Nb5Ag2 (I4/mmm)

Nb5Ag2 was derived from Nb5Au2 (I4/mmm) by replacing Au by Ag.

Method
We optimised the atoms and lattice with plane-wave r2SCAN in VASP, keeping the symmetry. For comparison we relaxed it with PBEsol (Quantum ESPRESSO) and the machine-learned potential PET-OMat-S.

Computing times, on virtual CPUs of a shared Intel Xeon server
Method | k-points | One run
r2SCAN (VASP) | 12×12×12 | not given
PBEsol (Quantum ESPRESSO) | 12×12×12 | 3.9 min on 16 CPUs
PET-OMat-S | n/a | under 1 s on 1 CPU
One run is the wall time to compute the 7-atom cell from scratch, at fixed geometry with those k-points, plus any analysis of its bands, orbitals and charges, which differs between methods.

The density of states is a broadened average over interpolated bands, and can be 20% or more from the value at the Fermi level itself.

Structure
{"space_group": "I4/mmm (No. 139)", "abc_angstrom": [3.362, 3.362, 22.113], "angles": [90, 90, 90], "sites": [["Nb", "2a", 0, 0, 0], ["Nb", "4e", 0, 0, 0.1409], ["Nb", "4e", 0, 0, 0.4254], ["Ag", "4e", 0, 0, 0.2837]]}

Properties
Formation energy (eV/atom): r2SCAN gives 0.095, PBEsol gives 0.080, PET-OMat-S gives 0.102
Volume per atom (Å³): r2SCAN gives 17.85, PBEsol gives 17.34, PET-OMat-S gives 18.20
Bulk modulus (GPa): PET-OMat-S gives 139
Density of states at E_F (states/eV per atom): r2SCAN gives 0.83, PBEsol gives 0.86

It has no band gap in r2SCAN, and the states at the Fermi level are mainly Nb d.

Stability
At 0 K, PET-OMat-S finds no imaginary vibration in a supercell of 28 atoms. In r2SCAN it is unstable against its elements.